Relaxed structures: WMoTe4

In a sheet of WMoTe4, every W atom was replaced by Nb or Ta. Each began in the structure of WMoTe4, and the atoms and the in-plane lattice relaxed within its symmetry.

A sheet of NbMoTe4, relaxed in PBE (GPAW):
6
Lattice="-3.5912 0 0 0 -6.2083 0 0 0 16.6302" pbc="T T F"
Te 0 -4.117 6.408
Te -1.796 -1.056 6.537
Nb -1.796 -5.085 8.315
Mo 0 -2.157 8.315
Te -1.796 -1.056 10.094
Te 0 -4.117 10.223

A sheet of TaMoTe4, relaxed in PBE (GPAW):
6
Lattice="-3.6041 0 0 0 -6.2404 0 0 0 16.6302" pbc="T T F"
Te 0 -4.141 6.424
Te -1.802 -1.06 6.54
Ta -1.802 -5.118 8.315
Mo 0 -2.157 8.315
Te -1.802 -1.06 10.09
Te 0 -4.141 10.207
